Be3CdSe2Te2 (C2)

Be3CdSe2Te2 was built from Be2SeTe (I-42d) by replacing 25% of the Be by Cd in an ordered pattern.

How was it computed?
Our DFT code relaxed the cell in PBEsol, with our DFT code's soft PAW datasets, plane waves to 420 eV, Gaussian smearing of 0.02 eV. That geometry also served for the hybrid HSE06 (our DFT code). A copy was also relaxed with the machine-learned potential SevenNet-0.

Computing times, on virtual CPUs of a shared AMD EPYC server
Method | k-points | One run
PBEsol (our DFT code) | 7×7×7 | 1.7 min on 1 CPU
r2SCAN (our DFT code) | 7×7×7 | 84 s on 1 CPU
TM (VASP) | 7×7×7 | not given
HISS (our DFT code) | 4×4×4 | 77 s on 2 CPUs
HSE06 (our DFT code) | 4×4×4 | 61 s on 2 CPUs
SevenNet-0 | n/a | under 1 s on 1 CPU
One run is the wall time to compute the 8-atom cell from scratch, at fixed geometry with those k-points, plus any analysis of its bands, orbitals and charges, which differs between methods.

Spin-orbit coupling is left out of the properties listed below, though the crystal holds Te.

Where are the atoms?
The crystal is monoclinic (C2). Its primitive cell in POSCAR format:
Be3CdSe2Te2
1.0
-5.5606 2.8048 -2.8608
-5.5124 -2.8048 2.7646
5.5606 2.8048 2.8608
Cd Be Se Te
1 3 2 2
Direct
0.5956 0.625 0.4706
0.3731 0.8486 0.9721
0.1516 0.125 0.5266
0.8734 0.4014 0.0244
0.2132 0.7666 0.5044
0.4877 0.4834 0.9466
0.7684 0.217 0.5038
0.0368 0.033 0.0514

What is known of its stability?
At 0 K, PBEsol finds no imaginary vibration at the zone centre. Its PBEsol energy of mixing from Be2SeTe and Cd2SeTe in the I-42d structure is +39 meV/atom.

What does the calculation predict?
Property | Method and value
Band gap (eV) | PBEsol gives 2.11, HSE06 gives 2.96
Formation energy (eV/atom) | PBEsol gives −0.495, SevenNet-0 gives −0.530
Volume per atom (Å³) | PBEsol gives 21.84, SevenNet-0 gives 22.69
Mean static permittivity | PBEsol gives 9.6
Bulk modulus (GPa) | PBEsol gives 62, SevenNet-0 gives 56

In PBEsol the gap is indirect; the valence edge is mainly Te p and Se p; the conduction edge is mainly Be p and Cd s.